Relaxed structures: SnSi5N8

In SnSi5N8, one Si atom in 10 (site 5 of 5) was replaced by B, Ge or In. All runs used one cell of 28 atoms, in which the atoms and the lattice relaxed.

B substituting for Si (site 5 of 5) in SnSi5N8 (Pm), 1 in 10, spin-polarized, relaxed in r2SCAN (VASP):
28
Lattice="0 -5.9125 0 7.6514 0 -0.1069 3.7306 2.9562 6.7688" pbc="T T T"
N 2.057 -1.478 -0.015
N 5.223 -3.03 0.178
N 5.223 0.074 0.178
B 5.327 -4.434 1.07
Si 5.209 -1.478 1.107
Si 2.13 -4.434 1.619
Si 2.134 -1.478 1.651
N 3.848 -4.434 2.101
N 6.566 -4.434 2.062
N 3.779 -1.478 2.146
N 6.626 -1.478 2.142
N 1.395 -2.965 2.168
N 1.395 0.009 2.168
Si 7.4 -2.981 2.638
Si 7.4 0.025 2.638
Si 3.94 -1.478 3.881
Si 3.947 1.478 3.903
N 4.73 -2.958 4.216
N 4.73 0.002 4.216
N 7.768 -2.971 4.344
N 7.768 0.015 4.344
N 10.127 -1.478 4.712
N 10.13 1.478 4.754
Si 9.293 -2.94 5.194
Si 9.293 -0.016 5.194
Sn 6.224 -2.955 5.578
Sn 6.224 -0.001 5.578
N 5.731 -1.478 6.732

B substituting for Si (site 5 of 5) in SnSi5N8 (Pm), 1 in 10, spin-polarized, relaxed in PBEsol (VASP):
28
Lattice="0 -5.9248 0 7.5958 0 -0.0855 3.7228 2.9624 6.7953" pbc="T T T"
N 1.913 -4.444 -0.006
N 1.976 -1.481 0.015
N 5.175 -3.031 0.174
N 5.175 0.068 0.174
B 5.179 -4.444 1.134
Si 5.166 -1.481 1.095
Si 2.168 -4.444 1.66
Si 2.103 -1.481 1.692
N 3.858 -4.444 2.066
N 6.483 -4.444 2.096
N 1.383 -2.98 2.206
N 3.759 -1.481 2.156
N 6.572 -1.481 2.159
N 1.383 0.018 2.206
Si 7.322 -2.992 2.674
Si 7.322 0.03 2.674
Si 3.989 1.481 3.827
Si 3.97 -1.481 3.884
N 4.769 -2.963 4.219
N 4.769 0.001 4.219
N 7.722 -2.977 4.388
N 7.722 0.015 4.388
N 10.094 -1.481 4.739
N 10.107 1.481 4.743
Si 9.27 -2.952 5.223
Si 9.27 -0.01 5.223
Sn 6.198 -2.96 5.659
Sn 6.198 -0.003 5.659

Ge substituting for Si (site 5 of 5) in SnSi5N8 (Pm), 1 in 10, relaxed in r2SCAN (VASP):
28
Lattice="0 -5.9955 0 7.7722 0 -0.0192 3.8698 2.9977 6.8862" pbc="T T T"
N 2.337 -4.497 0.037
N 2.241 -1.499 0.018
N 5.326 -2.933 0.14
N 5.326 -0.064 0.14
Ge 5.294 -4.497 1.18
Si 5.314 -1.499 1.178
Si 2.22 -4.497 1.711
Si 2.249 -1.499 1.694
N 1.442 -2.988 2.165
N 3.898 -1.499 2.235
N 6.752 -1.499 2.242
N 1.442 -0.01 2.165
N 3.827 -4.497 2.301
N 6.81 -4.497 2.285
Si 7.6 -2.987 2.77
Si 7.6 -0.011 2.77
Si 4.031 -1.499 3.976
Si 4.023 1.499 4.007
N 4.789 -2.995 4.403
N 4.789 -0.003 4.403
N 7.91 -2.986 4.478
N 7.91 -0.011 4.478
N 10.281 -1.499 4.84
N 10.272 1.499 4.828
Si 9.456 -3.004 5.266
Si 9.456 0.006 5.266
Sn 6.327 -2.997 5.695
Sn 6.327 -0.001 5.695

Ge substituting for Si (site 5 of 5) in SnSi5N8 (Pm), 1 in 10, relaxed in PBEsol (VASP):
28
Lattice="0 -6.0038 0 7.7751 0 -0.0183 3.8721 3.0019 6.9011" pbc="T T T"
N 2.316 -4.503 0.048
N 2.195 -1.501 0.027
N 5.324 -2.94 0.13
N 5.324 -0.062 0.13
Ge 5.292 -4.503 1.171
Si 5.313 -1.501 1.17
Si 2.216 -4.503 1.731
Si 2.242 -1.501 1.713
N 1.439 -2.993 2.191
N 3.902 -1.501 2.233
N 6.748 -1.501 2.242
N 1.439 -0.009 2.191
N 3.836 -4.503 2.302
N 6.803 -4.503 2.283
Si 7.585 -2.991 2.782
Si 7.585 -0.011 2.782
Si 4.054 -1.501 3.977
Si 4.048 1.501 4.011
N 4.819 -2.998 4.402
N 4.819 -0.003 4.402
N 7.909 -2.991 4.492
N 7.909 -0.011 4.492
N 10.299 -1.501 4.843
N 10.29 1.501 4.833
Si 9.468 -3.008 5.266
Si 9.468 0.006 5.266
Sn 6.338 -3.002 5.725
Sn 6.338 0 5.725

In substituting for Si (site 5 of 5) in SnSi5N8 (Pm), 1 in 10, spin-polarized, relaxed in r2SCAN (VASP):
28
Lattice="0 -6.0514 0 7.8598 0 -0.0768 3.8623 3.0257 6.9468" pbc="T T T"
N 2.391 -4.539 0.022
N 5.346 -2.848 0.012
N 5.346 -0.178 0.012
Si 5.393 -1.513 1.085
In 5.345 -4.539 1.163
Si 2.132 -4.539 1.694
Si 2.272 -1.513 1.652
N 1.439 -2.986 2.146
N 1.439 -0.039 2.146
N 3.939 -1.513 2.217
N 6.819 -1.513 2.219
N 3.689 -4.539 2.44
N 7.025 -4.539 2.38
Si 7.696 -3.004 2.767
Si 7.696 -0.022 2.767
Si 4.034 -1.513 4.004
Si 3.996 1.513 4.132
N 4.8 -3.024 4.445
N 4.8 -0.001 4.445
N 7.986 -2.963 4.476
N 7.986 -0.063 4.476
N 10.372 -1.513 4.828
N 10.331 1.513 4.822
Si 9.526 -3.045 5.274
Si 9.526 0.02 5.274
Sn 6.411 -3.023 5.712
Sn 6.411 -0.003 5.712
N 6.101 1.513 6.911

In substituting for Si (site 5 of 5) in SnSi5N8 (Pm), 1 in 10, spin-polarized, relaxed in PBEsol (VASP):
28
Lattice="0 -6.0603 0 7.8593 0 -0.0612 3.8761 3.0302 6.9706" pbc="T T T"
N 2.37 -4.545 0.04
N 5.363 -2.854 0.014
N 2.243 -1.515 -0.016
N 5.363 -0.176 0.014
Si 5.39 -1.515 1.097
In 5.33 -4.545 1.168
Si 2.161 -4.545 1.734
Si 2.274 -1.515 1.683
N 1.431 -2.989 2.166
N 3.95 -1.515 2.228
N 6.805 -1.515 2.244
N 1.431 -0.041 2.166
N 3.711 -4.545 2.435
N 7.006 -4.545 2.413
Si 7.684 -3.003 2.79
Si 7.684 -0.027 2.79
Si 4.064 -1.515 4.01
Si 4.021 1.515 4.102
N 4.826 -3.028 4.466
N 7.985 -2.955 4.51
N 7.985 -0.075 4.51
N 4.826 -0.002 4.466
N 10.386 -1.515 4.838
N 10.341 1.515 4.823
Si 9.546 -3.048 5.292
Si 9.546 0.018 5.292
Sn 6.41 -3.024 5.758
Sn 6.41 -0.006 5.758
